Crystal record: La4TeS3 (Pm-3m)

La4TeS3 was derived from LaS (Fm-3m) by replacing 25% of the S by Te in an ordered pattern.

Method
Structure relaxed by PBEsol in the program VASP. Relaxed separately: the machine-learned potential PET-OMAD-S.

Computing times, on virtual CPUs of a shared server
Method | k-points | One run
PBEsol (VASP) | 7×7×7 | 3.2 min on 2 CPUs
PET-OMAD-S | n/a | under 1 s on 1 CPU
One run is the wall time to compute the 8-atom cell from scratch, at fixed geometry with those k-points, plus any analysis of its bands, orbitals and charges, which differs between methods.

The formation energy's elemental references include the S8 molecule. The thermal expansion is from quasi-harmonic theory to first order, for the perfect crystal. Against 85 measured crystals, PBEsol's mean coefficient was typically 8% off in insulators and 12% in metals, mostly too low, and one time in ten a quarter off or more. The phonons were computed in supercells, with k-meshes of their own and a smearing of 0.3 eV. The heat capacity is that of harmonic phonons and any free electrons at the static lattice, with the work of expansion. Against 97 measured crystals, PBEsol's heat capacity was typically 1.5% off, and one time in ten 5% or more.

Structure
The crystal is cubic (Pm-3m). Its primitive cell in POSCAR format:
La4TeS3
1.0
5.9809 0 0
0 -5.9809 0
0 0 -5.9809
Te S La
1 3 4
Direct
0.5 0.5 0.5
0.5 0 0
0 0.5 0
0 0 0.5
0 0 0
0 0.5 0.5
0.5 0 0.5
0.5 0.5 0

Stability
At 0 K, PBEsol finds no imaginary vibration at the zone centre. Its PBEsol energy of mixing from LaS and LaTe in the Fm-3m structure is +115 meV/atom.

Properties
Property | Method and value
Formation energy (eV/atom) | PBEsol gives −1.968, PET-OMAD-S gives −1.813
Volume per atom (Å³) | PBEsol gives 26.74, PET-OMAD-S gives 26.99
Mean linear thermal expansion coefficient at 300 K (10⁻⁶/K) | PBEsol gives 11.3
Heat capacity at constant pressure at 300 K (J/(K·mol of atoms)) | PBEsol gives 24.6

It has no band gap in PBEsol, and the states at the Fermi level are mainly La d and La f.